TiRu2Ir (Fm-3m)

This crystal was built from TiRu2Al (Fm-3m) by replacing Al by Ir.

Method
VASP relaxed the cell in LDA, with PBE PAW potentials (Ti_sv, Ru_pv, Ir), a 450 eV cutoff, Gaussian smearing of 0.1 eV. A copy was also relaxed with the machine-learned potential SevenNet-l3i5.

Computing times, on virtual CPUs of a shared server
Method | k-points | One run
LDA (VASP) | 11×11×11 | 85 s on 1 CPU
r2SCAN+rVV10 (VASP) | 11×11×11 | 5 min on 2 CPUs
SevenNet-l3i5 | n/a | under 1 s on 1 CPU
One run is the wall time to compute the 4-atom cell from scratch, at fixed geometry with those k-points, plus any analysis of its bands, orbitals and charges, which differs between methods.

A machine-learned potential finds that this structure, once disturbed, distorts and gains at least 341 meV per atom. The density of states is a broadened average over interpolated bands, and can be 20% or more from the value at the Fermi level itself. The Fermi velocity is from interpolated bands, which at times puts it 10 to 20% too low.

Properties
Formation energy (eV/atom): LDA gives −0.003, SevenNet-l3i5 gives −0.315
Volume per atom (Å³): LDA gives 13.94, SevenNet-l3i5 gives 14.47
Density of states at E_F (states/eV per atom): LDA gives 1.89
Mean Fermi velocity (10⁵ m/s): LDA gives 2.1

It has no band gap in LDA, and the states at the Fermi level are mainly Ru d and Ir d.

Stability
At 0 K, SevenNet-l3i5 finds it unstable against strain.

Structure
The crystal is cubic (Fm-3m). Its primitive cell in fractional coordinates:
a, b, c = 4.288, 4.288, 4.288 Å; α, β, γ = 60°, 60°, 60°
Ir 0 0 0
Ti 0.5 0.5 0.5
Ru 0.75 0.75 0.75
Ru 0.25 0.25 0.25